Computed properties of Ti3Pd3Ge2Si (P-62m)

The starting structure is a calculated one from the Open Quantum Materials Database.

We optimised the atoms and lattice with plane-wave r2SCAN in our DFT code, keeping the symmetry. We then ran the hybrid HSE06 (our DFT code) on the result. For comparison we relaxed it with PBEsol (our DFT code) and the machine-learned potential SevenNet-l3i5.

Computing times, on virtual CPUs of a shared AMD EPYC server
Method | k-points | One run
r2SCAN (our DFT code) | 6×6×9 | 60 s on 1 CPU
r2SCAN (VASP) | 6×6×9 | not given
PBEsol (our DFT code) | 6×6×9 | 38 s on 1 CPU
TM (VASP) | 6×6×9 | not given
r2SCAN+D3(BJ)+SOC (our DFT code) | 6×6×9 | 2.1 min on 2 CPUs
HSE06 (our DFT code) | 6×6×9 | 79 s on 8 CPUs
HSEsol (our DFT code) | 6×6×9 | 67 s on 8 CPUs
SevenNet-l3i5 | n/a | under 1 s on 1 CPU
One run is the wall time to compute the 9-atom cell from scratch, at fixed geometry with those k-points, plus any analysis of its bands, orbitals and charges, which differs between methods.

HSE06 tends to make a metal's bands too wide and its moments too large, so a GGA is often nearer to measurement. The density of states is a broadened average over interpolated bands, and can be 20% or more from the value at the Fermi level itself.

The crystal is hexagonal (P-62m). Its primitive cell in POSCAR format:
Ti3Pd3Ge2Si
1.0
6.5625 0 0
-3.2812 5.6833 0
0 0 3.6723
Si Ti Ge Pd
1 3 2 3
Direct
0 0 0
0.4099 0 0
0.5901 0.5901 0
0 0.4099 0
0.3333 0.6667 0.5
0.6667 0.3333 0.5
0.7481 0 0.5
0.2519 0.2519 0.5
0 0.7481 0.5

Property | r2SCAN | HSE06 | PBEsol | SevenNet-l3i5
Formation energy (eV/atom) | −0.767 | n/a | −0.813 | −0.743
Volume per atom (Å³) | 15.22 | n/a | 14.93 | 15.52
Bulk modulus (GPa) | n/a | n/a | 173 | 147
Density of states at E_F (states/eV per atom) | 0.42 | 0.20 | 0.51 | n/a
Shear modulus (GPa) | n/a | n/a | 77 | 51
Debye temperature from elasticity (K) | n/a | n/a | 423 | 349
Highest phonon at Γ (cm⁻¹) | n/a | n/a | 378 | 346

It has no band gap in r2SCAN, and the states at the Fermi level are mainly Ti d. It has none in HSE06 or HSEsol either.

At 0 K, PBEsol finds no imaginary vibration at the zone centre, though SevenNet-l3i5 finds it unstable, with imaginary vibration in a supercell of 72 atoms (down to 30i cm⁻¹).